Relaxed structures: TiNbVSn

One point defect at a time was put into TiNbVSn: Nb-on-Ti antisite; Nb-on-V antisite. The perfect cell has 32 atoms. Its lattice was held, and the atoms relaxed.

A neutral Nb-on-Ti antisite in TiNbVSn (F-43m), 32-atom cell, spin-polarized, relaxed in r2SCAN (doubtful):
{"group": "F-43m", "cell": {"a": 13.042}, "sites": [["Nb", "4a", 0, 0, 0], ["Nb", "16e", 0.1249, 0.1249, 0.6249], ["Nb", "16e", 0.1253, 0.1253, 0.1253], ["Sn", "16e", 0.1248, 0.1248, 0.3752], ["Sn", "16e", 0.126, 0.126, 0.874], ["Ti", "4b", 0, 0, 0.5], ["Ti", "24g", 0.0003, 0.25, 0.25], ["V", "4c", 0.25, 0.25, 0.25], ["V", "4d", 0.25, 0.25, 0.75], ["V", "24f", 0, 0, 0.2497]]}

A neutral Nb-on-Ti antisite in TiNbVSn (F-43m), 32-atom cell, spin-polarized, relaxed in PBEsol:
{"group": "F-43m", "cell": {"a": 12.834}, "sites": [["Nb", "4a", 0, 0, 0], ["Nb", "16e", 0.125, 0.125, 0.625], ["Nb", "16e", 0.1253, 0.1253, 0.1253], ["Sn", "16e", 0.1249, 0.1249, 0.3751], ["Sn", "16e", 0.1264, 0.1264, 0.8736], ["Ti", "4b", 0, 0, 0.5], ["Ti", "24g", 0.0004, 0.25, 0.25], ["V", "4c", 0.25, 0.25, 0.25], ["V", "4d", 0.25, 0.25, 0.75], ["V", "24f", 0, 0, 0.2498]]}

A neutral Nb-on-V antisite in TiNbVSn (F-43m), 32-atom cell, spin-polarized, relaxed in r2SCAN (doubtful):
{"group": "F-43m", "cell": {"a": 13.042}, "sites": [["Nb", "4d", 0.25, 0.25, 0.75], ["Nb", "16e", 0.1236, 0.1236, 0.6236], ["Nb", "16e", 0.1251, 0.1251, 0.1251], ["Sn", "16e", 0.1232, 0.1232, 0.8768], ["Sn", "16e", 0.125, 0.125, 0.375], ["Ti", "4a", 0, 0, 0], ["Ti", "4b", 0, 0, 0.5], ["Ti", "24g", 0.0006, 0.25, 0.75], ["V", "4c", 0.25, 0.25, 0.25], ["V", "24f", 0, 0, 0.2503]]}

A neutral Nb-on-V antisite in TiNbVSn (F-43m), 32-atom cell, spin-polarized, relaxed in PBEsol:
{"group": "F-43m", "cell": {"a": 12.834}, "sites": [["Nb", "4d", 0.25, 0.25, 0.75], ["Nb", "16e", 0.1232, 0.1232, 0.6232], ["Nb", "16e", 0.1251, 0.1251, 0.1251], ["Sn", "16e", 0.1226, 0.1226, 0.8774], ["Sn", "16e", 0.1253, 0.1253, 0.3747], ["Ti", "4a", 0, 0, 0], ["Ti", "4b", 0, 0, 0.5], ["Ti", "24g", 0.0007, 0.25, 0.75], ["V", "4c", 0.25, 0.25, 0.25], ["V", "24f", 0, 0, 0.2506]]}
